Relaxed structures from a DFT study of Sb on Mg's site in MgF2 (P42/mnm)

They can include metastable forms and reference structures, such as a clean host or a free molecule. Learned potentials proposed many of the starting structures, and made any amorphous part.

A periodic cell (F52Mg25Sb, charge -3), relaxed in r2SCAN:
78
Lattice="9.2388 0 -3.0447 0 4.6194 -9.1341 4.6194 9.2388 0" pbc="T T T"
F 6.575 4.812 -11.104
Mg 6.837 6.79 -10.714
F 8.37 10.09 -10.669
F 10.178 8.286 -10.645
Mg 11.532 11.446 -10.627
F 9.765 12.408 -10.518
F 8.49 6.1 -10.128
Mg 4.61 4.526 -9.152
Mg 9.236 4.612 -9.229
F 1.585 6.014 -9.18
F 3.264 7.849 -9.151
Mg 4.641 9.226 -9.121
Mg 9.234 9.156 -9.141
F 10.712 10.474 -9.07
F 6.071 10.576 -9.111
F 7.752 12.452 -9.073
F 5.935 6.021 -9.03
F 7.639 8.074 -9.041
F 12.386 12.457 -9.048
F 5.476 3.609 -7.653
F 13.001 10.118 -7.676
F 3.748 5.481 -7.596
F 8.415 5.586 -7.581
Mg 2.295 6.829 -7.642
Mg 6.96 6.916 -7.641
F 10.112 8.235 -7.611
F 5.503 8.273 -7.584
F 3.713 10.043 -7.556
F 8.422 10.145 -7.614
Mg 7 11.469 -7.564
Mg 11.579 11.495 -7.586
F 1.304 3.632 -7.082
F 7.623 3.505 -6.22
Mg 4.658 4.597 -6.119
Mg 9.246 4.588 -6.112
F 6.044 6.019 -6.107
F 10.692 5.952 -6.102
F 3.23 7.782 -6.116
F 7.816 7.831 -6.104
Mg 4.645 9.156 -6.067
Mg 9.245 9.205 -6.087
F 6.13 10.463 -6.07
F 10.651 10.6 -6.108
F 3.461 3.048 -5.986
F 1.521 5.957 -6.036
F 8.555 1.551 -5.195
Mg 2.355 2.248 -4.582
Mg 6.976 2.398 -4.646
F 10.181 3.682 -4.608
F 5.632 3.851 -4.626
F 3.754 5.495 -4.568
F 8.379 5.515 -4.566
Mg 2.337 6.88 -4.59
Mg 6.955 6.907 -4.559
Mg 11.567 6.894 -4.591
F 5.517 8.247 -4.556
F 10.046 8.185 -4.627
F 8.34 10.038 -4.574
F 0.896 3.604 -4.49
F 5.715 1.769 -3.34
F 3.213 7.821 -3.179
F 3.246 3.201 -3.058
Mg 9.264 4.523 -3.056
Mg 4.682 4.559 -3.061
F 10.677 5.866 -3.075
F 7.871 7.819 -3.084
F 6.226 10.485 -3.09
F 7.812 3.223 -3.041
F 6.121 5.914 -3.049
Sb 12.993 8.658 -3.042
Mg 4.635 9.239 -2.967
Mg 9.411 9.191 -3.023
F 5.566 8.117 -1.703
F 3.759 5.484 -1.573
F 3.845 0.873 -1.547
Mg 2.343 2.237 -1.541
F 5.525 3.67 -1.506
Mg 7.014 6.903 -1.522

A periodic cell (F128Mg63Sb, charge -3), relaxed in r2SCAN:
192
Lattice="-9.2388 -9.2388 0 9.2388 -9.2388 0 0 -9.2388 12.1788" pbc="T T T"
F -1.464 -15.184 0.004
F 3.244 -15.236 0.007
Mg 0.021 -13.891 0.015
F -3.215 -12.452 0.016
F 1.421 -12.455 0.007
F -5.944 -10.695 -0.001
F -1.403 -10.627 -0.001
Sb 8.339 -9.773 0.029
Mg 0.012 -9.255 0.007
Mg -4.637 -9.227 0.013
Mg 4.762 -9.235 0.039
F -3.191 -7.854 0.008
F 1.401 -7.858 0.018
F -1.387 -6.041 0.001
Mg -4.628 -4.641 0.01
Mg -0.009 -4.601 0.021
F 1.439 -3.258 0.038
F 6.524 -8.987 1.073
Mg -2.405 -16.269 1.463
Mg 2.261 -16.233 1.535
F -3.734 -14.79 1.545
F -5.48 -13.009 1.524
F 3.699 -12.982 1.546
F -0.875 -12.9 1.508
Mg -2.301 -11.556 1.527
Mg 2.357 -11.532 1.536
F 0.899 -10.165 1.529
F -3.666 -10.137 1.518
F 3.757 -8.357 1.536
F -0.894 -8.334 1.531
Mg 2.35 -6.958 1.523
Mg -2.295 -6.935 1.533
F -3.701 -5.561 1.538
F 0.922 -5.584 1.525
F 0.932 -14.735 1.554
Mg -6.826 -11.602 1.558
Mg 6.901 -11.623 1.579
F -5.461 -8.321 1.565
F -0.935 -3.831 1.591
F 5.122 -10.664 1.694
F -7.871 -10.163 2.009
F -0.776 -16.94 2.118
Mg 0.01 -18.466 2.922
Mg -0.032 -13.866 3.046
Mg 4.616 -13.889 3.048
F -1.4 -10.63 3.045
F 1.421 -7.865 3.048
F 1.51 -17.093 3.147
F 3.227 -15.257 3.063
Mg -4.585 -13.892 3.081
F -7.745 -12.592 3.077
F 6.086 -12.603 3.146
F -3.209 -12.456 3.062
F 1.398 -12.47 3.056
F -5.756 -10.816 3.137
F 3.083 -10.576 3.132
Mg -4.595 -9.257 3.064
Mg 0.014 -9.253 3.058
Mg 4.639 -9.317 3.05
F -3.188 -7.859 3.059
F -1.379 -6.059 3.075
F 3.22 -6.041 3.061
Mg 0.035 -4.662 3.067
F -3.343 -17.026 3.163
F -1.624 -14.943 3.182
F 7.781 -10.632 3.168
Mg -2.282 -16.162 4.543
Mg -6.919 -11.549 4.545
F 0.917 -19.426 4.637
F -0.9 -17.556 4.645
F 3.751 -17.566 4.593
Mg 2.326 -16.167 4.59
F -3.762 -14.801 4.647
F 0.898 -14.77 4.58
F 5.503 -14.81 4.584
F -5.529 -12.992 4.606
F 8.381 -12.964 4.594
F -0.846 -12.869 4.61
F 3.711 -12.937 4.565
Mg -2.296 -11.553 4.57
Mg 2.273 -11.564 4.597
Mg 6.95 -11.581 4.607
F 0.865 -10.176 4.599
F 5.494 -10.221 4.606
F -3.643 -10.12 4.604
F 3.7 -8.364 4.589
F -0.898 -8.332 4.572
Mg 2.332 -6.961 4.582
Mg -2.307 -6.943 4.586
F 0.912 -5.589 4.596
F -1.414 -19.868 6.118
Mg 0.008 -18.483 6.074
F -3.205 -17.093 6.098
F 1.418 -17.082 6.119
F 6.021 -17.075 6.101
F -6.038 -15.267 6.117
F -1.411 -15.243 6.11
F 3.195 -15.231 6.098
F 7.825 -15.227 6.08
Mg -9.212 -13.872 6.105
Mg -4.636 -13.873 6.119
Mg -0.003 -13.866 6.093
Mg 4.607 -13.851 6.075
F -7.792 -12.499 6.092
F -3.225 -12.477 6.08
F 1.408 -12.481 6.12
F 6.041 -12.49 6.121
F -6.002 -10.651 6.093
F -1.417 -10.643 6.087
F 3.201 -10.636 6.11
Mg -0.008 -9.251 6.119
Mg -4.61 -9.242 6.1
Mg 4.63 -9.249 6.088
F 1.419 -7.869 6.089
F -0.923 -8.303 7.532
F -0.824 -22.09 7.579
Mg -2.29 -20.774 7.622
Mg 2.307 -20.792 7.602
F -3.695 -19.388 7.611
F 0.904 -19.397 7.615
F -5.474 -17.56 7.6
F -0.898 -17.57 7.622
F 3.696 -17.564 7.601
Mg -6.92 -16.199 7.623
Mg -2.308 -16.181 7.603
Mg 2.313 -16.164 7.618
Mg 6.934 -16.142 7.619
F -8.345 -14.802 7.636
F -3.72 -14.791 7.631
F 0.899 -14.792 7.612
F 5.445 -14.785 7.567
F -5.527 -12.953 7.631
F -0.913 -12.973 7.609
F 3.702 -12.92 7.58
Mg -2.329 -11.569 7.589
Mg 2.285 -11.525 7.641
F -3.742 -10.163 7.612
F 0.89 -10.158 7.614
F 7.614 -14.896 8.968
F -1.426 -10.646 8.998
Mg -0.009 -23.072 9.136
F 1.411 -21.69 9.136
F -3.236 -21.644 9.108
F 3.186 -19.867 9.1
Mg -4.611 -18.484 9.141
Mg 0.007 -18.478 9.133
Mg 4.596 -18.457 9.142
F -7.672 -17.195 9.087
F -3.188 -17.102 9.132
F 1.387 -17.068 9.132
F 5.957 -17.022 9.087
F -6.027 -15.251 9.136
F -1.393 -15.28 9.13
F 3.207 -15.246 9.14
Mg 0.007 -13.873 9.137
Mg 4.598 -13.813 9.094
F -3.223 -12.495 9.109
F 1.46 -12.549 9.117
F 3.278 -10.676 9.128
F -1.396 -19.863 9.151
Mg -4.628 -13.873 9.154
Mg -0.046 -9.197 9.234
F 8.504 -16.863 10.015
F 0.945 -10.307 10.473
F 0.932 -23.959 10.632
F 5.381 -19.469 10.612
F 0.899 -19.392 10.65
F 3.62 -17.623 10.632
F -5.457 -17.546 10.647
Mg 6.932 -16.015 10.571
F -3.715 -14.803 10.648
F 5.566 -14.583 10.569
F -0.909 -12.993 10.629
Mg -2.327 -11.535 10.63
F 3.72 -22.177 10.657
F -0.885 -22.146 10.677
Mg -2.315 -20.796 10.664
Mg 2.33 -20.768 10.665
F -3.685 -19.381 10.668
F -0.895 -17.566 10.664
Mg -6.965 -16.211 10.668
Mg -2.306 -16.175 10.66
Mg 2.314 -16.183 10.669
F 0.902 -14.794 10.673
F 3.7 -12.959 10.663
Mg 2.325 -11.568 10.674
F 5.655 -16.663 11.868
F 3.179 -19.827 12.17
F -7.683 -17.049 12.177
F 3.206 -15.257 12.174
Mg 4.655 -13.905 12.168
F -3.206 -12.568 12.158

A periodic cell (F52Mg25Sb, charge -3), relaxed in r2SCAN:
78
Lattice="9.2388 0 -3.0447 0 4.6194 -9.1341 4.6194 9.2388 0" pbc="T T T"
F 9.516 7.399 -11.223
Mg 6.952 6.975 -10.673
F 8.415 10.003 -10.665
Mg 11.572 11.462 -10.599
F 10.162 12.923 -10.618
F 10.906 8.806 -10.163
F 7.883 5.47 -10.147
Mg 9.265 4.555 -9.269
Sb 0.637 5.418 -9.199
F 6.108 10.535 -9.184
Mg 4.603 4.651 -9.13
F 5.814 6.196 -9.089
F 3.255 7.829 -9.146
F 7.877 7.875 -9.096
Mg 4.637 9.22 -9.106
Mg 9.375 9.205 -9.105
F 7.918 12.364 -9.117
F 12.473 12.36 -9.051
F 10.623 6.072 -9.017
F 10.472 10.852 -9.013
F 12.933 10.079 -7.692
F 5.625 3.854 -7.625
F 3.742 5.528 -7.55
F 8.334 5.504 -7.567
Mg 6.953 6.883 -7.642
F 5.589 8.314 -7.6
F 8.327 10.014 -7.639
F 3.832 10.117 -7.554
Mg 6.984 11.407 -7.616
Mg 11.558 11.55 -7.574
Mg 2.314 6.985 -7.546
F 10.273 8.356 -7.518
F 5.524 12.421 -7.167
F 10.323 10.871 -6.203
F 3.33 3.132 -6.131
F 7.851 3.213 -6.079
Mg 4.642 4.611 -6.102
Mg 9.27 4.608 -6.133
F 6.041 6.023 -6.06
F 10.65 6.022 -6.077
F 7.88 7.8 -6.094
Mg 9.254 9.234 -6.075
F 3.486 7.627 -5.973
Mg 4.701 9.167 -6.042
F 6.247 10.367 -6.028
F 12.262 9.903 -5.228
F 10.243 3.776 -4.664
Mg 6.848 2.247 -4.622
Mg 2.361 2.297 -4.64
F 0.981 3.725 -4.562
F 5.496 3.701 -4.602
F 3.696 5.412 -4.551
F 8.358 5.496 -4.602
Mg 6.983 6.901 -4.56
F 10.157 8.271 -4.6
Mg 2.383 6.888 -4.526
Mg 11.593 6.891 -4.533
F 5.601 8.28 -4.499
F 8.39 10.094 -4.519
F 7.554 3.372 -3.193
F 6.037 10.631 -3.238
F 3.291 3.172 -3.098
Mg 9.246 4.463 -3.091
F 6.103 5.927 -3.064
F 7.984 7.713 -3.056
F 5.998 1.405 -3.041
Mg 4.659 4.585 -3.043
F 10.58 5.918 -3.048
F 3.388 7.607 -3.044
F 12.366 7.624 -2.996
Mg 4.618 9.225 -2.951
Mg 9.34 9.164 -3.04
F 5.739 8.201 -1.7
F 3.767 0.862 -1.606
Mg 2.35 2.278 -1.616
F 5.537 3.714 -1.511
F 3.721 5.442 -1.525
Mg 7.043 6.828 -1.533

A periodic cell (F52Mg25Sb, charge -2, atomic moments summing to 0.5 μB), relaxed in r2SCAN:
78
Lattice="9.2388 0 -3.0447 0 4.6194 -9.1341 4.6194 9.2388 0" pbc="T T T"
F 8.309 10.131 -10.665
Mg 6.755 6.909 -10.643
F 10.16 8.437 -10.551
Mg 11.477 11.581 -10.621
F 10.021 12.969 -10.596
F 8.154 5.638 -10.345
Mg 4.414 4.718 -9.167
Mg 9.181 4.608 -9.059
F 3.197 7.85 -9.105
F 7.726 7.912 -9.118
Mg 4.568 9.281 -9.114
Mg 9.168 9.267 -9.107
F 6.005 10.604 -9.119
F 10.567 10.666 -9.096
F 12.337 12.507 -9.079
Sb 0.507 5.354 -8.981
F 10.608 6.014 -8.956
F 5.914 6.06 -9.03
F 7.911 12.266 -9.048
F 12.931 10.193 -7.706
F 5.45 3.773 -7.649
Mg 6.897 6.944 -7.592
Mg 11.517 6.955 -7.558
F 5.472 8.331 -7.603
F 10.102 8.351 -7.593
F 8.257 10.087 -7.583
F 3.66 10.151 -7.581
Mg 6.899 11.486 -7.566
Mg 11.489 11.588 -7.591
F 3.678 5.598 -7.52
F 8.33 5.598 -7.546
Mg 2.225 6.96 -7.529
F 5.495 12.651 -7.144
F 3.254 3.196 -6.061
F 7.678 3.436 -6.13
Mg 4.611 4.633 -6.092
Mg 9.227 4.652 -6.051
F 6.025 6.024 -6.053
F 7.806 7.858 -6.068
F 12.389 7.861 -6.104
Mg 4.592 9.242 -6.088
Mg 9.2 9.264 -6.079
F 10.444 10.774 -6.149
F 10.643 6.024 -6.04
F 3.172 7.864 -6.049
F 6.115 10.474 -6.02
F 12.731 10.362 -5.16
Mg 2.29 2.326 -4.585
Mg 6.886 2.398 -4.624
F 10.17 3.704 -4.592
F 3.731 5.598 -4.564
F 5.483 8.286 -4.612
F 10.11 8.314 -4.63
F 0.835 3.675 -4.476
F 5.462 3.722 -4.542
F 8.352 5.55 -4.535
Mg 6.937 6.95 -4.528
Mg 11.558 6.975 -4.518
F 8.361 10.183 -4.54
F 6.229 1.308 -3.173
F 1.484 1.38 -3.077
F 3.157 3.357 -3.118
F 6.137 5.885 -3.088
Mg 4.62 9.229 -3.061
Mg 9.353 9.258 -3.081
F 7.772 3.255 -3.017
Mg 9.246 4.561 -3.026
Mg 4.604 4.687 -3.045
F 10.582 5.973 -3.028
F 12.247 7.811 -2.98
F 7.909 7.863 -3.046
F 5.505 8.014 -1.926
F 4.258 1.399 -1.8
Mg 2.465 2.322 -1.585
F 5.47 3.76 -1.518
F 3.687 5.549 -1.519
Mg 6.952 6.915 -1.512
F 2.496 0.501 -0.757

A periodic cell (F128Mg63Sb, charge -2, atomic moments summing to 0.5 μB), relaxed in r2SCAN:
192
Lattice="-9.2388 -9.2388 0 9.2388 -9.2388 0 0 -9.2388 12.1788" pbc="T T T"
F 7.691 -10.702 0.006
F -3.206 -7.866 0.028
F -6.01 -6.027 0.003
F 1.428 -3.293 0.001
Sb 0.57 -17.729 0.088
F -5.894 -10.85 0.066
Mg -2.368 -16.132 1.524
F -3.729 -14.747 1.513
F 3.684 -12.952 1.519
F -0.934 -12.914 1.496
Mg -2.345 -11.515 1.497
Mg 2.298 -11.547 1.513
Mg 6.939 -11.53 1.507
F 5.481 -10.156 1.537
F -3.719 -10.112 1.487
F 0.9 -10.144 1.505
F -0.903 -8.317 1.515
F 3.691 -8.328 1.502
Mg -2.325 -6.934 1.509
Mg 2.305 -6.926 1.507
F 0.879 -5.567 1.504
F -3.729 -5.539 1.524
F -0.921 -3.737 1.546
Mg 2.263 -16.125 1.593
F 0.95 -14.615 1.59
F -5.526 -13.015 1.55
Mg -6.915 -11.643 1.554
F -5.511 -8.276 1.57
F -1.054 -17.477 1.812
F -8.304 -10.463 1.975
Mg 4.616 -13.847 3.03
F -3.222 -12.451 3.035
F 6.008 -12.465 3.039
F -1.412 -10.624 3.025
F 3.204 -10.622 3.035
Mg -4.62 -9.244 3.021
Mg -0.008 -9.232 3.024
Mg 4.607 -9.228 3.029
F -3.212 -7.843 3.05
F 1.401 -7.846 3.026
F -1.417 -6.023 3.04
F 3.216 -6.029 3.042
Mg -0.003 -4.644 3.038
Mg -0.003 -18.505 3.091
F -3.31 -17.011 3.068
F -1.454 -15.166 3.054
F 3.216 -15.226 3.088
Mg -4.616 -13.866 3.062
Mg -0.03 -13.796 3.052
F -7.726 -12.654 3.118
F 1.376 -12.4 3.06
F -5.933 -10.712 3.078
F 7.772 -10.624 3.09
F 1.384 -17.06 3.21
Mg -2.298 -16.163 4.543
Mg -2.325 -11.53 4.55
F 0.901 -10.137 4.54
F -0.914 -8.317 4.538
Mg 2.302 -6.93 4.548
F 0.906 -19.427 4.648
F -0.925 -17.571 4.617
F 3.722 -17.55 4.565
Mg 2.318 -16.138 4.608
F -3.707 -14.766 4.577
F 5.515 -14.762 4.553
F 0.912 -14.717 4.571
F -5.498 -12.953 4.59
F -0.909 -12.899 4.577
F 3.712 -12.922 4.553
F 8.335 -12.943 4.556
Mg -6.926 -11.566 4.554
Mg 2.311 -11.523 4.571
Mg 6.92 -11.546 4.56
F -3.702 -10.131 4.564
F 5.509 -10.146 4.555
F 3.695 -8.326 4.554
Mg -2.325 -6.926 4.563
F 0.866 -5.583 4.575
F -1.392 -15.217 6.047
F -1.405 -19.87 6.09
Mg -4.61 -18.458 6.061
Mg 0.016 -18.481 6.096
Mg 4.605 -18.469 6.073
F -3.203 -17.059 6.069
F 1.41 -17.072 6.101
F 5.998 -17.062 6.079
F -6.027 -15.244 6.061
F 3.213 -15.229 6.112
F 7.805 -15.23 6.072
Mg -4.612 -13.863 6.093
Mg 9.226 -13.857 6.076
Mg 0.013 -13.824 6.086
Mg 4.619 -13.837 6.068
F -7.822 -12.488 6.089
F -3.217 -12.461 6.069
F 6.034 -12.462 6.069
F 1.42 -12.444 6.088
F -6.022 -10.642 6.077
F -1.419 -10.628 6.059
F 3.223 -10.612 6.077
Mg -0.008 -9.232 6.058
F 1.413 -7.846 6.052
F -3.694 -19.401 7.544
F 0.91 -10.143 7.522
F -0.912 -8.297 7.503
F -0.888 -22.149 7.591
Mg -2.304 -20.789 7.598
Mg 2.31 -20.785 7.596
F 0.904 -19.397 7.625
F 3.648 -17.59 7.578
F -5.488 -17.532 7.566
F -0.833 -17.525 7.578
Mg -6.939 -16.165 7.572
Mg 2.294 -16.163 7.618
Mg 6.921 -16.162 7.617
Mg -2.241 -16.132 7.566
F -8.364 -14.779 7.582
F -3.693 -14.769 7.604
F 0.873 -14.801 7.587
F 5.521 -14.731 7.568
F -5.503 -12.914 7.589
F -0.907 -12.942 7.596
F 3.746 -12.904 7.571
Mg -2.331 -11.548 7.587
Mg 2.32 -11.511 7.633
F -3.74 -10.139 7.587
F -2.986 -17.191 8.992
F 5.79 -16.923 9.046
F -6.055 -15.146 9.022
F -1.46 -10.653 9.039
Mg -0.002 -23.091 9.123
F -3.214 -21.686 9.119
F 1.396 -21.686 9.111
F -1.418 -19.857 9.126
F 3.2 -19.87 9.121
Mg -0.015 -18.461 9.13
Mg 4.589 -18.457 9.113
Mg -4.523 -18.449 9.065
F -7.791 -17.075 9.07
F 1.398 -17.079 9.14
F 3.209 -15.252 9.12
F -1.4 -15.235 9.128
F 7.74 -15.116 9.087
Mg -4.608 -13.828 9.12
Mg 0.014 -13.848 9.129
Mg 4.61 -13.845 9.1
F 1.545 -12.631 9.055
F -3.23 -12.449 9.118
F 3.314 -10.624 9.11
Mg -0.024 -9.258 9.113
F 7.98 -17.487 10.103
F 0.887 -10.492 10.198
F -4.966 -17.097 10.365
F 0.966 -23.967 10.605
F 3.687 -22.19 10.643
Mg 2.301 -20.785 10.644
F -3.744 -19.371 10.65
F 0.899 -19.384 10.645
F 5.483 -19.381 10.608
Mg -6.764 -16.169 10.57
Mg -2.372 -16.204 10.627
Mg 6.839 -16.123 10.607
F -3.705 -14.746 10.623
F -0.914 -12.957 10.624
F 3.72 -12.962 10.627
Mg -2.277 -11.498 10.646
F -0.903 -22.164 10.657
Mg -2.333 -20.771 10.653
F -0.902 -17.552 10.659
F 3.674 -17.573 10.662
Mg 2.301 -16.159 10.654
F 0.888 -14.792 10.659
F 5.492 -14.726 10.654
Mg 2.334 -11.567 10.653
F -6.725 -18.021 11.367
Mg -4.786 -18.391 12.096
F -1.436 -24.481 12.165
Mg 0.022 -23.126 12.166
F -3.228 -21.692 12.166
F 1.386 -21.677 12.163
F -1.408 -19.861 12.16
F 3.207 -19.874 12.17
Mg -0.01 -18.468 12.167
Mg 4.638 -18.491 12.163
F 1.398 -17.084 12.172
F 5.971 -17.037 12.17
F -1.433 -15.258 12.156
F 3.211 -15.253 12.17
Mg -4.626 -13.865 12.166
Mg -0.037 -13.842 12.166
Mg 4.596 -13.832 12.171
F -3.266 -12.495 12.168

A periodic cell (F52Mg25Sb, charge -2, atomic moments summing to 0.5 μB), relaxed in r2SCAN:
78
Lattice="9.2388 0 -3.0447 0 4.6194 -9.1341 4.6194 9.2388 0" pbc="T T T"
Sb 13.215 13.222 -12.049
Mg 6.934 7.047 -10.579
F 10.189 8.306 -10.615
F 8.421 10.131 -10.646
Mg 11.593 11.487 -10.533
F 10.171 12.888 -10.547
F 8.344 5.898 -10.087
Mg 4.611 4.621 -9.116
F 1.64 6.033 -9.112
F 5.959 6.059 -9.102
F 3.258 7.901 -9.147
Mg 9.274 9.22 -9.123
Mg 4.595 9.321 -9.117
F 10.678 10.585 -9.053
F 6.074 10.652 -9.113
F 7.874 12.438 -9.107
Mg 9.277 4.646 -9.032
F 7.72 8.053 -9.039
F 7.859 3.228 -8.95
F 13.007 10.119 -7.659
F 5.524 3.668 -7.609
F 3.794 5.531 -7.557
Mg 2.356 6.898 -7.61
Mg 6.911 6.92 -7.629
F 5.468 8.292 -7.644
F 10.149 8.262 -7.65
F 8.417 10.194 -7.622
Mg 7.002 11.534 -7.582
F 8.41 5.611 -7.481
F 3.725 10.073 -7.501
Mg 11.579 11.498 -7.523
F 1.01 3.606 -7.337
F 10.801 5.81 -6.175
F 7.603 8.007 -6.194
F 7.72 3.371 -6.1
Mg 4.7 4.607 -6.074
Mg 9.276 4.562 -6.06
F 6.098 5.985 -6.072
F 3.257 7.815 -6.076
Mg 4.701 9.174 -6.065
Mg 9.203 9.173 -6.136
F 6.15 10.544 -6.064
F 10.598 10.597 -6.064
F 3.316 3.187 -6.044
F 1.535 5.952 -6.041
F 8.378 1.238 -5.026
F 9.656 7.714 -5.01
Mg 2.41 2.277 -4.552
F 10.194 3.664 -4.559
F 3.816 5.546 -4.571
Mg 2.37 6.897 -4.566
Mg 11.417 6.907 -4.632
Mg 7.068 6.951 -4.573
F 5.559 8.257 -4.569
Mg 6.939 2.318 -4.528
F 0.935 3.631 -4.52
F 5.544 3.699 -4.549
F 8.389 5.469 -4.546
F 8.468 10.093 -4.537
F 11.241 8.783 -3.843
F 1.533 1.366 -3.103
F 6.164 5.93 -3.083
F 3.196 7.845 -3.072
F 3.284 3.216 -3.033
F 7.861 3.255 -3.005
Mg 4.664 4.641 -3.032
Mg 9.309 4.565 -3.035
F 10.684 5.989 -3.009
F 8.042 7.765 -3.045
Mg 4.691 9.236 -3.039
Mg 9.434 9.185 -3.042
F 5.951 1.622 -2.925
F 5.813 8.24 -1.897
F 3.799 0.872 -1.558
F 3.706 5.556 -1.558
Mg 2.358 2.238 -1.515
F 5.547 3.812 -1.474
Mg 7.041 6.896 -1.547

A periodic cell (F128Mg63Sb, charge +2, atomic moments summing to 0.9 μB), relaxed in r2SCAN:
192
Lattice="-9.2388 -9.2388 0 9.2388 -9.2388 0 0 -9.2388 12.1788" pbc="T T T"
Sb -0.094 -18.377 -0.001
F -1.321 -15.392 0.002
Mg 0.022 -13.867 0.001
Mg -4.628 -13.846 0.001
F -3.219 -12.468 0.001
F 1.427 -12.492 0
F -1.391 -10.653 0
F 3.255 -10.664 0.001
F -6.079 -10.601 0.001
Mg 4.626 -9.257 0.001
Mg -4.595 -9.24 0.001
Mg 0.01 -9.244 0.001
F 6.146 -7.91 0
F -7.785 -7.846 0.001
F -3.228 -7.828 0.001
F 1.415 -7.839 0.001
F -6.018 -6.031 0.001
F -1.405 -6.003 0.001
F 3.232 -6.015 0
Mg -4.609 -4.624 0.001
Mg 0.005 -4.634 0.001
F -3.204 -3.212 0.001
F 1.367 -3.151 0
F -1.389 -1.441 0.001
F 0.919 -14.823 1.519
F -3.725 -14.747 1.505
F -5.514 -12.959 1.521
F -0.916 -13.001 1.511
F 3.729 -12.965 1.53
Mg -6.863 -11.607 1.532
Mg -2.298 -11.558 1.517
Mg 2.322 -11.559 1.52
F -3.731 -10.17 1.519
F 0.927 -10.162 1.505
F 5.585 -10.151 1.519
F -8.366 -10.107 1.48
F -5.544 -8.331 1.515
F -0.906 -8.329 1.506
F 3.76 -8.318 1.511
Mg -2.301 -6.931 1.52
Mg 2.321 -6.932 1.517
F -3.71 -5.523 1.53
F 0.936 -5.498 1.519
F -0.905 -3.686 1.515
Mg -2.386 -16.091 1.562
Mg 2.414 -16.093 1.602
Mg 6.857 -11.644 1.602
F -0.931 -17.552 1.697
F 1.406 -17.111 3.024
F -3.214 -12.47 3.03
F 1.418 -12.486 3.029
F -7.86 -12.407 3.03
F 3.249 -10.654 3.029
F -6.062 -10.614 3.031
F -1.39 -10.65 3.026
F 7.874 -10.642 3.026
Mg -4.609 -9.245 3.05
Mg 0.011 -9.244 3.008
F -3.229 -7.834 3.03
F 1.414 -7.842 3.026
F -1.399 -6.003 3.03
F 3.236 -6.019 3.03
F -3.203 -17.08 3.052
F -1.393 -15.275 3.051
F 3.239 -15.253 3.114
Mg -4.613 -13.859 3.06
Mg 0.009 -13.864 3.053
Mg 4.629 -13.864 3.076
F 6.017 -12.473 3.112
Mg 4.625 -9.243 3.053
Mg 0.009 -4.622 3.05
Mg 0.017 -18.492 3.25
Mg -2.3 -11.556 4.546
F 0.926 -10.16 4.518
F -0.908 -8.326 4.516
Mg -2.305 -6.928 4.55
Mg 2.322 -6.932 4.547
F -0.911 -17.565 4.649
F 3.699 -17.585 4.565
Mg -2.315 -16.16 4.606
Mg 2.317 -16.18 4.615
F -3.702 -14.77 4.561
F 0.907 -14.8 4.563
F 5.539 -14.773 4.581
F -0.902 -12.96 4.563
F 3.716 -12.952 4.579
F -5.526 -12.947 4.555
F 8.349 -12.933 4.566
Mg -6.911 -11.562 4.597
Mg 2.322 -11.558 4.553
Mg 6.943 -11.552 4.615
F -3.711 -10.163 4.558
F 5.563 -10.141 4.563
F 3.724 -8.332 4.564
F 0.929 -5.52 4.558
F 0.93 -19.404 4.655
Mg 0.008 -9.241 5.995
F -1.387 -19.876 6.117
Mg -4.609 -18.485 6.091
F -3.217 -17.083 6.111
F 1.401 -17.088 6.116
F -6.01 -15.262 6.069
F -1.39 -15.258 6.11
F 3.227 -15.262 6.113
Mg -9.228 -13.865 6.09
Mg -4.612 -13.86 6.085
Mg 0.011 -13.865 6.091
Mg 4.625 -13.861 6.095
F -7.827 -12.471 6.106
F -3.211 -12.462 6.067
F 1.412 -12.471 6.075
F 6.026 -12.463 6.112
F -6.002 -10.647 6.106
F -1.385 -10.637 6.064
F 3.236 -10.647 6.075
Mg -4.609 -9.246 6.089
F -3.217 -7.843 6.069
F 1.403 -7.849 6.064
F -1.391 -6.018 6.07
Mg 0.006 -18.48 6.185
F 0.931 -10.163 7.525
F -0.909 -8.324 7.531
F -0.902 -22.199 7.617
Mg -2.302 -20.796 7.634
Mg 2.322 -20.797 7.628
F -3.712 -19.403 7.623
F -5.54 -17.585 7.616
F 3.722 -17.572 7.616
Mg -6.921 -16.179 7.566
Mg -2.305 -16.168 7.631
Mg 2.32 -16.172 7.634
Mg 6.925 -16.16 7.574
F -8.332 -14.801 7.618
F -3.699 -14.773 7.599
F 0.928 -14.76 7.623
F 5.536 -14.771 7.619
F -5.522 -12.951 7.601
F -0.89 -12.933 7.615
F 3.713 -12.948 7.625
Mg -2.295 -11.55 7.565
Mg 2.328 -11.562 7.583
F -3.675 -10.141 7.617
F 0.926 -19.399 7.661
F -0.909 -17.566 7.665
Mg 0.018 -9.252 8.931
Mg 0.008 -23.103 9.128
Mg -4.609 -18.484 9.131
Mg 4.625 -18.482 9.127
F 6.036 -17.08 9.127
F -5.999 -15.252 9.068
F 7.845 -15.275 9.129
Mg -4.609 -13.863 9.104
Mg 0.009 -13.86 9.13
Mg 4.625 -13.86 9.12
F -3.221 -12.472 9.068
F 1.379 -12.408 9.15
F -3.215 -21.711 9.15
F 1.418 -21.725 9.151
F -1.39 -19.89 9.155
F 3.248 -19.893 9.151
Mg 0.01 -18.484 9.172
F -7.831 -17.111 9.157
F -3.23 -17.073 9.151
F 1.413 -17.082 9.155
F 3.236 -15.259 9.15
F -1.399 -15.242 9.151
F -1.363 -10.641 9.154
F 3.176 -10.614 9.151
F 8.309 -17.549 10.483
Mg -6.825 -16.093 10.579
Mg 6.853 -16.092 10.618
Mg -2.382 -11.643 10.578
Mg 2.375 -11.608 10.648
F 0.919 -24.062 10.662
F -0.917 -22.24 10.671
F 3.73 -22.203 10.65
Mg -2.299 -20.797 10.664
Mg 2.322 -20.797 10.66
F -3.731 -19.41 10.662
F 0.927 -19.4 10.675
F 5.584 -19.391 10.661
F -5.543 -17.569 10.666
F -0.906 -17.568 10.674
F 3.759 -17.558 10.669
Mg -2.301 -16.17 10.66
Mg 2.32 -16.173 10.663
F -3.709 -14.761 10.65
F 0.935 -14.738 10.661
F 5.514 -14.748 10.675
F 3.725 -12.96 10.659
F -0.905 -12.925 10.666
F 0.874 -10.107 10.7
